Relaxed structures: KNaTl2O2

In KNaTl2O2, one Tl atom in 12 (site 1 of 2) was replaced by Zn or Pb. All runs used one cell of 36 atoms, in which the atoms and the lattice relaxed.

KNaTl2O2 (Cm), relaxed in r2SCAN:
{"group": "Cm", "cell": {"a": 12.779, "b": 3.558, "c": 6.046, "beta": 105.95}, "sites": [["K", "2a", 0.002, 0, 0.9911], ["Na", "2a", 0.2865, 0, 0.7074], ["O", "2a", 0.3676, 0.5, 0.5617], ["O", "2a", 0.3736, 0, 0.1071], ["Tl", "2a", 0.2577, 0.5, 0.1783], ["Tl", "2a", 0.4871, 0, 0.4854]]}

KNaTl2O2 (Cm), relaxed in PBEsol:
{"group": "Cm", "cell": {"a": 12.573, "b": 3.54, "c": 6.05, "beta": 106.6}, "sites": [["K", "2a", 0.0015, 0, 0.9933], ["Na", "2a", 0.283, 0, 0.7016], ["O", "2a", 0.3701, 0.5, 0.5636], ["O", "2a", 0.3729, 0, 0.106], ["Tl", "2a", 0.2566, 0.5, 0.1783], ["Tl", "2a", 0.4904, 0, 0.488]]}

KNaTl2O2 (Cm), relaxed in r2SCAN+rVV10:
{"group": "Cm", "cell": {"a": 12.532, "b": 3.527, "c": 6.0, "beta": 106.0}, "sites": [["K", "2a", 0.0029, 0, 0.9906], ["Na", "2a", 0.2827, 0, 0.7047], ["O", "2a", 0.3685, 0.5, 0.5624], ["O", "2a", 0.3738, 0, 0.1076], ["Tl", "2a", 0.256, 0.5, 0.1781], ["Tl", "2a", 0.4905, 0, 0.4874]]}

Zn substituting for Tl (site 1 of 2) in KNaTl2O2 (Cm), 1 in 12, spin-polarized, relaxed in r2SCAN:
36
Lattice="4.6065 -5.3094 5.8553 -4.6065 -5.3094 -5.8553 8.4095 -5.3094 -5.6306" pbc="T T T"
O 4.507 -10.619 -8.974
Tl 2.876 -8.835 -8.563
Tl 5.341 -7.097 -6.775
Tl 5.31 -10.619 -6.735
O 3.712 -8.832 -6.33
K 8.33 -12.36 -5.719
K 8.33 -8.878 -5.719
K 1.911 -7.021 -5.671
Na -2.564 -7.055 -4.093
Na 4.395 -5.309 -4.125
Na 4.133 -12.402 -3.984
Na 4.133 -8.836 -3.984
O 9.158 -12.397 -3.153
O 9.158 -8.841 -3.153
O 2.853 -6.957 -3.168
O 2.853 -3.662 -3.168
O 2.809 -10.619 -3.143
Tl 1.143 -8.812 -2.829
Tl 7.506 -10.619 -2.731
Tl 7.483 -7.094 -2.707
Zn 2.13 -5.309 -2.505
Tl 3.469 -10.619 -0.881
Tl 9.948 -8.831 -0.919
Tl 3.517 -7.203 -0.754
Tl 3.517 -3.416 -0.754
O 1.821 -8.842 -0.581
O 1.852 -5.309 -0.611
O 1.821 -1.777 -0.581
O 8.371 -10.619 -0.515
O 8.319 -7.097 -0.474
K 6.494 -5.309 0.144
K 12.929 -10.619 0.186
K 6.518 -8.908 0.184
Na 2.065 -5.309 1.743
Na 2.042 -8.873 1.762
Tl 5.75 -7.116 3.027

Zn substituting for Tl (site 1 of 2) in KNaTl2O2 (Cm), 1 in 12, spin-polarized, relaxed in PBEsol:
36
Lattice="4.5024 -5.2866 5.783 -4.5024 -5.2866 -5.783 8.3816 -5.2866 -5.6886" pbc="T T T"
O 4.529 -10.573 -8.992
Tl 2.906 -8.798 -8.576
Tl 5.356 -7.068 -6.79
Tl 5.322 -10.573 -6.747
O 3.743 -8.798 -6.329
K 1.969 -6.993 -5.686
Na 4.439 -5.287 -4.119
Na 4.168 -12.344 -3.969
Na 4.168 -8.802 -3.969
Na -2.489 -7.032 -4.021
O 9.061 -12.341 -3.245
O 2.795 -10.573 -3.164
O 9.061 -8.805 -3.245
O 2.835 -6.938 -3.189
O 2.835 -3.636 -3.189
Tl 1.143 -8.777 -2.854
Tl 7.425 -10.573 -2.817
Tl 7.409 -7.061 -2.793
Zn 2.156 -5.287 -2.508
Tl 9.859 -8.792 -1.007
Tl 3.438 -10.573 -0.897
Tl 3.5 -7.181 -0.768
Tl 3.5 -3.392 -0.768
O 8.3 -10.573 -0.587
O 1.802 -8.809 -0.586
O 1.844 -5.287 -0.618
O 1.802 -1.764 -0.586
O 8.245 -7.062 -0.546
K -0.068 -7.022 -0.115
K -0.068 -3.551 -0.115
K 12.799 -10.573 0.032
K 6.471 -8.867 0.097
K 6.439 -5.287 0.06
Na 2.047 -5.287 1.749
Na 2.013 -8.827 1.762
Tl 5.645 -7.083 2.929

Zn substituting for Tl (site 1 of 2) in KNaTl2O2 (Cm), 1 in 12, spin-polarized, relaxed in r2SCAN+rVV10 (doubtful):
36
Lattice="4.4977 -5.2531 5.8576 -4.4977 -5.2531 -5.8576 8.0885 -5.2531 -5.5363" pbc="T T T"
O 4.377 -10.506 -8.856
Tl 2.737 -8.736 -8.483
Tl 5.167 -7.017 -6.674
Tl 5.127 -10.506 -6.628
O 3.529 -8.722 -6.272
K 8.024 -12.212 -5.565
K 8.024 -8.801 -5.565
K 1.722 -6.938 -5.589
K 8.012 -5.253 -5.501
Na -2.332 -6.977 -4.095
Na 4.129 -5.253 -3.991
Na 3.97 -12.284 -3.943
Na 3.97 -8.728 -3.943
O 2.655 -10.506 -3.175
O 2.669 -6.891 -3.119
O 2.669 -3.615 -3.119
O 8.917 -12.261 -3.042
O 8.917 -8.752 -3.042
Tl 0.973 -8.707 -2.777
Tl 7.255 -10.506 -2.625
Tl 7.234 -7.024 -2.625
Zn 1.61 -5.253 -2.591
Tl 3.375 -10.506 -0.955
Tl 3.416 -7.054 -0.87
Tl 3.416 -3.452 -0.87
Tl 9.665 -8.742 -0.816
O 1.764 -8.746 -0.577
O 1.831 -5.253 -0.608
O 1.764 -1.76 -0.577
O 8.095 -10.506 -0.428
O 8.027 -7.037 -0.415
K 6.228 -5.253 0.214
K 6.22 -8.822 0.269
Na 2.162 -5.253 1.738
Na 2.165 -8.783 1.762
Tl 5.47 -7.052 3.081

Pb substituting for Tl (site 1 of 2) in KNaTl2O2 (Cm), 1 in 12, relaxed in r2SCAN:
36
Lattice="4.613 -5.3357 5.896 -4.613 -5.3357 -5.896 8.3705 -5.3357 -5.6307" pbc="T T T"
O 4.619 -10.671 -8.969
Tl 2.958 -8.9 -8.572
Tl 5.342 -10.671 -6.705
Tl 5.347 -7.114 -6.734
O 3.724 -8.891 -6.333
K 1.887 -7.114 -5.781
K 8.283 -12.474 -5.598
K 8.283 -8.869 -5.598
K 8.322 -5.336 -5.597
Na -2.458 -7.113 -4.13
Na 4.25 -5.336 -4.053
Na 4.086 -12.465 -3.998
Na 4.086 -8.878 -3.998
O 2.784 -10.671 -3.161
O 2.782 -6.986 -3.175
O 2.782 -3.685 -3.175
O 9.229 -12.452 -3.091
O 9.229 -8.891 -3.091
Tl 1.107 -8.917 -2.817
Pb 1.302 -5.336 -2.811
Tl 7.568 -10.671 -2.694
Tl 7.571 -7.107 -2.676
Tl 3.459 -10.671 -0.884
Tl 3.483 -7.159 -0.851
Tl 3.483 -3.513 -0.851
Tl 9.96 -8.893 -0.838
O 1.779 -5.336 -0.667
O 1.828 -8.882 -0.586
O 1.828 -1.789 -0.586
O 8.345 -10.671 -0.459
O 8.337 -7.116 -0.437
K 6.5 -8.893 0.115
K 6.483 -5.336 0.157
Na 2.142 -5.336 1.736
Na 2.155 -8.894 1.767
Tl 5.72 -7.09 3.079

Pb substituting for Tl (site 1 of 2) in KNaTl2O2 (Cm), 1 in 12, relaxed in PBEsol:
36
Lattice="4.504 -5.3058 5.8352 -4.504 -5.3058 -5.8352 8.3169 -5.3058 -5.6854" pbc="T T T"
O 4.602 -10.612 -8.997
Tl 2.955 -8.849 -8.588
Tl 5.342 -7.075 -6.757
Tl 5.338 -10.612 -6.737
O 3.738 -8.843 -6.34
K 1.929 -7.075 -5.785
K 8.238 -12.401 -5.675
K 1.911 -10.612 -5.744
K 8.238 -8.822 -5.675
K 8.275 -5.306 -5.68
Na -2.382 -7.078 -4.065
Na 4.119 -12.388 -3.989
Na 4.119 -8.835 -3.989
Na 4.273 -5.306 -4.038
O 9.104 -12.38 -3.176
O 2.766 -10.612 -3.185
O 9.104 -8.843 -3.176
O 2.769 -6.959 -3.198
O 2.769 -3.653 -3.198
Tl 7.457 -10.612 -2.768
Tl 1.102 -8.861 -2.838
Tl 7.459 -7.068 -2.753
Pb 1.295 -5.306 -2.821
Tl 3.432 -10.612 -0.902
Tl 9.846 -8.843 -0.921
Tl 3.462 -7.12 -0.867
Tl 3.462 -3.492 -0.867
O 1.773 -5.306 -0.666
O 1.813 -8.833 -0.592
O 1.813 -1.779 -0.592
O 8.248 -10.612 -0.522
O 8.242 -7.075 -0.505
K 6.433 -8.843 0.05
Na 2.122 -8.839 1.77
Na 2.126 -5.306 1.755
Tl 5.606 -7.056 2.997

Pb substituting for Tl (site 1 of 2) in KNaTl2O2 (Cm), 1 in 12, relaxed in r2SCAN+rVV10:
36
Lattice="4.5267 -5.288 5.8416 -4.5267 -5.288 -5.8416 8.2377 -5.288 -5.5974" pbc="T T T"
O 4.527 -10.576 -8.915
Tl 2.87 -8.819 -8.519
Tl 5.276 -10.576 -6.672
Tl 5.278 -7.049 -6.692
O 3.67 -8.813 -6.294
K 1.852 -7.053 -5.724
K 8.137 -12.36 -5.572
K 8.137 -8.792 -5.572
K 8.173 -5.288 -5.576
Na -2.395 -7.053 -4.083
Na 4.078 -12.351 -3.957
Na 4.078 -8.801 -3.957
Na 4.235 -5.288 -4.01
O 2.753 -6.932 -3.153
O 2.753 -3.643 -3.153
O 9.052 -12.339 -3.086
O 2.746 -10.576 -3.139
O 9.052 -8.813 -3.086
Tl 1.072 -8.833 -2.807
Pb 1.271 -5.288 -2.796
Tl 7.394 -10.576 -2.692
Tl 7.397 -7.045 -2.677
Tl 3.422 -10.576 -0.871
Tl 9.805 -8.815 -0.851
Tl 3.453 -7.094 -0.84
Tl 3.453 -3.482 -0.84
O 1.756 -5.288 -0.658
O 1.798 -8.801 -0.585
O 1.798 -1.774 -0.585
O 8.199 -10.576 -0.47
O 8.197 -7.051 -0.452
K 6.379 -8.811 0.118
K 6.364 -5.288 0.157
Na 2.131 -5.288 1.737
Na 2.132 -8.811 1.758
Tl 5.599 -7.031 3.034
